Relaxed structures: CdMnSSe

In CdMnSSe, every Mn atom was replaced by Cr or Cu. Each began in the structure of CdMnSSe, and the atoms and the lattice relaxed within its symmetry.

CdCuSSe (R3m), held on the lattice of CdMnSSe, relaxed in PBEsol:
{"group": "R3m", "cell": {"a": 3.777, "c": 18.723}, "sites": [["Cd", "3a", 0, 0, 0.9944], ["Cu", "3a", 0, 0, 0.5038], ["S", "3a", 0, 0, 0.2405], ["Se", "3a", 0, 0, 0.7613]]}
